Computed properties of TaTiPd2 (P4mm)

This crystal was derived from TaPd (P4/nmm) by replacing 50% of the Ta by V in an ordered pattern, then replacing V by Ti.

Our DFT code relaxed the cell in r2SCAN, with our DFT code's soft PAW datasets, plane waves to 500 eV, Gaussian smearing of 0.1 eV. That geometry also served for RPA@r2SCAN (VASP). A copy was also relaxed with the hybrid HSE06 (our DFT code) and PBEsol (our DFT code).

Computing times, on virtual CPUs of a shared AMD EPYC server
Method | k-points | One run
r2SCAN (our DFT code) | 13×13×7 | 51 s on 1 CPU
PBEsol (our DFT code) | 13×13×7 | 39 s on 1 CPU
r2SCAN+SOC (our DFT code) | 13×13×7 | 1.8 min on 1 CPU
HSE06 (our DFT code) | 11×11×6 | 42 s on 4 CPUs
RPA@r2SCAN (VASP) | n/a | not given
One run is the wall time to compute the 4-atom cell from scratch, at fixed geometry with those k-points, plus any analysis of its bands, orbitals and charges, which differs between methods. The RPA's time for a cell covers about twenty starts of its program, on the primitive cell and several k-meshes, which count as one run.

The RPA's numerical error is about 5 meV per atom in a crystal with a clear gap and 15 in one without, or at times three times that, so it doesn't resolve smaller differences. HSE06 tends to make a metal's bands too wide and its moments too large, so a GGA is often nearer to measurement. The density of states is a broadened average over interpolated bands, and can be 20% or more from the value at the Fermi level itself.

data_TaTiPd2
_symmetry_space_group_name_H-M 'P4mm'
_symmetry_Int_Tables_number 99
_cell_length_a 3.218
_cell_length_b 3.218
_cell_length_c 6.168
_cell_angle_alpha 90
_cell_angle_beta 90
_cell_angle_gamma 90
loop_
_atom_site_label
_atom_site_fract_x
_atom_site_fract_y
_atom_site_fract_z
Pd1 0.5 0.5 0.6315
Pd2 0 0 0.3598
Ti1 0.5 0.5 0.1469
Ta1 0 0 0.8618

Property | Method and value
Formation energy (eV/atom) | r2SCAN gives −0.485, HSE06 gives −0.595, PBEsol gives −0.477, RPA@r2SCAN gives −0.482
Volume per atom (Å³) | r2SCAN gives 15.97, HSE06 gives 15.94, PBEsol gives 15.65
Bulk modulus (GPa) | PBEsol gives 193
Density of states at E_F (states/eV per atom) | r2SCAN gives 0.44, HSE06 gives 0.35, PBEsol gives 0.49
Shear modulus (GPa) | PBEsol gives 72
Debye temperature from elasticity (K) | PBEsol gives 332

It has no band gap in r2SCAN. It has none in HSE06 either.

At 0 K, r2SCAN finds no imaginary vibration at the zone centre.